Relaxed structures: Ge3Si3N8

In Ge3Si3N8, one N atom in 16 (site 4 of 8) was replaced by C or O. All runs used one cell of 28 atoms, in which the atoms and the lattice relaxed.

C substituting for N (site 4 of 8) in Ge3Si3N8 (Pm), 1 in 16, spin-polarized, relaxed in r2SCAN (VASP):
28
Lattice="0 6.0175 0 3.8835 0 6.7994 3.9505 3.0088 -6.8382" pbc="T T T"
N 2.877 4.513 -4.566
N 2.871 7.522 -4.576
Si 3.688 3.008 -4.064
Si 3.688 6.018 -4.064
N 4.004 2.987 -2.357
N 4.004 6.039 -2.357
N 6.362 4.513 -2.018
N 6.377 7.522 -2.012
Si 5.562 3.007 -1.579
Si 5.562 6.019 -1.579
Ge 2.562 2.983 -1.24
Ge 2.562 6.044 -1.24
N 2.51 1.504 -0.23
C 2.503 4.513 -0.209
N 5.371 3.014 0.188
N 5.371 6.013 0.188
Si 5.354 4.513 1.164
Si 5.342 7.522 1.154
Ge 2.225 1.504 1.558
Ge 2.237 4.513 1.631
N 1.315 2.999 2.076
N 1.315 6.027 2.076
N 3.943 1.504 2.191
N 3.969 4.513 2.221
Ge 4.082 1.504 4.016
Ge 4.109 4.513 4.041
N 4.955 2.999 4.522
N 4.955 6.028 4.522

C substituting for N (site 4 of 8) in Ge3Si3N8 (Pm), 1 in 16, spin-polarized, relaxed in PBEsol (GPAW):
28
Lattice="0 6.0494 0 3.9002 0 6.8357 3.9737 3.0247 -6.8782" pbc="T T T"
N 2.876 4.537 -4.597
N 2.87 7.562 -4.608
Si 3.685 3.024 -4.088
Si 3.685 6.05 -4.088
N 4.029 3 -2.377
N 4.029 6.074 -2.377
N 6.404 4.537 -2.039
N 6.419 7.562 -2.032
Si 5.596 3.023 -1.602
Si 5.596 6.051 -1.602
Ge 2.594 3.001 -1.232
Ge 2.594 6.073 -1.232
N 2.545 1.512 -0.215
C 2.541 4.537 -0.194
N 5.392 3.03 0.176
N 5.392 6.044 0.176
Si 5.354 7.562 1.146
Si 5.364 4.537 1.157
Ge 2.223 1.512 1.581
Ge 2.237 4.537 1.651
N 1.303 3.016 2.092
N 1.303 6.059 2.092
N 3.958 1.512 2.203
N 3.984 4.537 2.236
Ge 4.114 1.512 4.036
Ge 4.142 4.537 4.065
N 5.003 3.014 4.538
N 5.003 6.06 4.538

O substituting for N (site 4 of 8) in Ge3Si3N8 (Pm), 1 in 16, relaxed in r2SCAN (VASP):
28
Lattice="0 6.0004 0 3.9128 0 6.7988 3.9725 3.0002 -6.8336" pbc="T T T"
N 2.889 4.5 -4.576
N 2.882 7.501 -4.584
Si 3.708 3 -4.078
Si 3.708 6.001 -4.078
N 4.035 2.976 -2.372
N 4.035 6.024 -2.372
N 6.383 4.5 -2.028
N 6.407 7.501 -2.037
Si 5.592 2.999 -1.587
Si 5.592 6.001 -1.587
Ge 2.586 2.997 -1.251
Ge 2.586 6.004 -1.251
N 2.566 1.5 -0.24
O 2.526 4.5 -0.107
N 5.407 3.005 0.18
N 5.407 5.996 0.18
Si 5.374 7.501 1.147
Si 5.391 4.5 1.154
Ge 2.259 1.5 1.546
Ge 2.263 4.5 1.714
N 1.318 2.987 2.049
N 1.318 6.014 2.049
N 3.974 1.5 2.188
N 4.009 4.5 2.228
Ge 4.098 1.5 4.024
Ge 4.147 4.5 4.06
N 4.969 2.988 4.57
N 4.969 6.013 4.57

O substituting for N (site 4 of 8) in Ge3Si3N8 (Pm), 1 in 16, relaxed in PBEsol (GPAW):
28
Lattice="0 6.0327 0 3.9331 0 6.8301 3.9946 3.0163 -6.866" pbc="T T T"
N 2.888 4.525 -4.599
N 2.879 7.541 -4.609
Si 3.705 3.015 -4.097
Si 3.705 6.034 -4.097
N 4.057 2.994 -2.387
N 4.057 6.055 -2.387
N 6.424 4.525 -2.052
N 6.445 7.541 -2.069
Si 5.627 3.016 -1.61
Si 5.627 6.033 -1.61
Ge 2.617 3.012 -1.238
Ge 2.617 6.037 -1.238
N 2.619 1.508 -0.22
O 2.554 4.525 -0.102
N 5.433 3.021 0.167
N 5.433 6.028 0.167
Si 5.41 4.525 1.145
Si 5.388 7.541 1.138
Ge 2.262 1.508 1.573
Ge 2.265 4.525 1.736
N 1.305 3.003 2.061
N 1.305 6.046 2.061
N 3.994 1.508 2.202
N 4.03 4.525 2.236
Ge 4.136 1.508 4.046
Ge 4.182 4.525 4.077
N 5.013 3.004 4.601
N 5.013 6.045 4.601
